Relaxed structures: AuAg3

In AuAg3, a fraction x of the Ag atoms was replaced by Na. Every composition used one cell of 8 atoms with 6 of these sites, and the atoms and the lattice relaxed.

AuAg3 (Fmmm), relaxed in PBEsol (our DFT code):
{"group": "Fmmm", "cell": {"a": 5.743, "b": 5.755, "c": 8.091}, "sites": [["Ag", "4a", 0, 0, 0], ["Ag", "8f", 0.25, 0.25, 0.25], ["Au", "4b", 0, 0, 0.5]]}

AuAg3 (Fmmm), relaxed in BEEF-vdW (VASP):
{"group": "Fmmm", "cell": {"a": 5.945, "b": 5.954, "c": 8.388}, "sites": [["Ag", "4a", 0, 0, 0], ["Ag", "8f", 0.25, 0.25, 0.25], ["Au", "4b", 0, 0, 0.5]]}

AuAg3 (Fmmm), relaxed in r2SCAN (our DFT code):
{"group": "Fmmm", "cell": {"a": 5.814, "b": 5.825, "c": 8.186}, "sites": [["Ag", "4a", 0, 0, 0], ["Ag", "8f", 0.25, 0.25, 0.25], ["Au", "4b", 0, 0, 0.5]]}

Au2NaAg5 (Cmmm), relaxed in BEEF-vdW (VASP):
{"group": "Cmmm", "cell": {"a": 5.979, "b": 8.525, "c": 5.989}, "sites": [["Ag", "2c", 0, 0.5, 0.5], ["Ag", "8m", 0.25, 0.25, 0.2535], ["Au", "2b", 0, 0.5, 0], ["Au", "2d", 0, 0, 0.5], ["Na", "2a", 0, 0, 0]]}

Au2NaAg5 (Cmmm), relaxed in r2SCAN (our DFT code):
{"group": "Cmmm", "cell": {"a": 5.831, "b": 8.299, "c": 5.846}, "sites": [["Ag", "2c", 0, 0.5, 0.5], ["Ag", "8m", 0.25, 0.25, 0.253], ["Au", "2b", 0, 0.5, 0], ["Au", "2d", 0, 0, 0.5], ["Na", "2a", 0, 0, 0]]}

AuNa2Ag (I-4m2), relaxed in PBEsol (our DFT code):
{"group": "I-4m2", "cell": {"a": 4.807, "c": 6.822}, "sites": [["Ag", "2d", 0, 0.5, 0.75], ["Au", "2b", 0, 0, 0.5], ["Na", "2a", 0, 0, 0], ["Na", "2c", 0, 0.5, 0.25]]}

AuNa2Ag (I-4m2), relaxed in HSE06 (our DFT code):
{"group": "I-4m2", "cell": {"a": 4.905, "c": 6.95}, "sites": [["Ag", "2d", 0, 0.5, 0.75], ["Au", "2b", 0, 0, 0.5], ["Na", "2a", 0, 0, 0], ["Na", "2c", 0, 0.5, 0.25]]}

Au2Na5Ag (P-4m2), relaxed in r2SCAN (our DFT code):
{"group": "P-4m2", "cell": {"a": 4.868, "c": 7.365}, "sites": [["Ag", "1d", 0, 0, 0.5], ["Au", "2g", 0, 0.5, 0.7358], ["Na", "1a", 0, 0, 0], ["Na", "1b", 0.5, 0.5, 0], ["Na", "1c", 0.5, 0.5, 0.5], ["Na", "2g", 0, 0.5, 0.2731]]}

AuNa3 (I4/mmm), relaxed in PBEsol (our DFT code):
{"group": "I4/mmm", "cell": {"a": 5.094, "c": 7.309}, "sites": [["Au", "2b", 0, 0, 0.5], ["Na", "2a", 0, 0, 0], ["Na", "4d", 0, 0.5, 0.25]]}

AuNa3 (I4/mmm), relaxed in r2SCAN (our DFT code):
{"group": "I4/mmm", "cell": {"a": 5.104, "c": 7.318}, "sites": [["Au", "2b", 0, 0, 0.5], ["Na", "2a", 0, 0, 0], ["Na", "4d", 0, 0.5, 0.25]]}

AuNa3 (I4/mmm), relaxed in HSE06 (our DFT code):
{"group": "I4/mmm", "cell": {"a": 5.221, "c": 7.321}, "sites": [["Au", "2b", 0, 0, 0.5], ["Na", "2a", 0, 0, 0], ["Na", "4d", 0, 0.5, 0.25]]}
